Relaxed structures: PtNiGe2

Films of PtNiGe2 with (010) faces were cut to different thicknesses. Each has the bulk's composition, and bare surfaces. Indices refer to the conventional cell of the ordered crystal (P21/m). The in-plane lattice was held at the bulk's, and all atoms relaxed.

PtNiGe2 (P21/m), relaxed in PBE (VASP):
{"group": "P2_1/m", "cell": {"a": 5.522, "b": 3.642, "c": 6.108, "beta": 90.06}, "sites": [["Ge", "2e", 0.2084, 0.75, 0.584], ["Ge", "2e", 0.3264, 0.25, 0.0904], ["Ni", "2e", 0.496, 0.25, 0.6942], ["Pt", "2e", 0.0002, 0.75, 0.1977]]}

The (010) surface of PtNiGe2 (P21/m), 3.6 Å film, relaxed in PBE (VASP):
8
Lattice="6.1086 -0.0006 0 -0.0049 5.521 0 0 0 14.8197" pbc="T T F"
Ge -0.001 1.484 6.032
Ge 3.05 4.038 6.031
Pt 1.527 0 7.409
Pt 4.581 0 7.41
Ni 1.526 2.76 7.411
Ni 4.578 2.76 7.409
Ge 3.053 1.482 8.789
Ge -0.004 4.037 8.787

The (010) surface of PtNiGe2 (P21/m), 5.5 Å film, relaxed in PBE (VASP):
12
Lattice="6.1086 -0.0006 0 -0.0049 5.521 0 0 0 16.6393" pbc="T T F"
Ge 0.405 1.823 6.542
Ge 2.614 4.368 6.511
Pt 4.847 5.46 6.618
Ni 4.286 2.722 6.771
Pt 1.259 0.049 8.32
Ge 3.534 1.133 8.32
Ni 1.872 2.809 8.32
Ge 5.665 3.78 8.32
Ni 4.286 2.722 9.868
Pt 4.847 5.46 10.022
Ge 0.405 1.823 10.097
Ge 2.614 4.368 10.128

The (010) surface of PtNiGe2 (P21/m), 7.3 Å film, relaxed in PBE (VASP):
16
Lattice="6.1086 -0.0006 0 -0.0049 5.521 0 0 0 18.459" pbc="T T F"
Ge 2.604 4.403 6.421
Ge 0.347 1.886 6.464
Pt 4.821 5.476 6.665
Ni 4.242 2.726 6.796
Pt 1.242 0.055 8.173
Ni 1.832 2.81 8.215
Ge 3.558 1.162 8.418
Ge 5.582 3.789 8.387
Ge 2.546 4.358 10.041
Ge 0.522 1.731 10.072
Ni 4.272 2.711 10.244
Pt 4.862 5.466 10.286
Ni 1.862 2.795 11.663
Pt 1.283 0.045 11.794
Ge 3.499 1.118 12.038
Ge 5.757 3.635 11.995
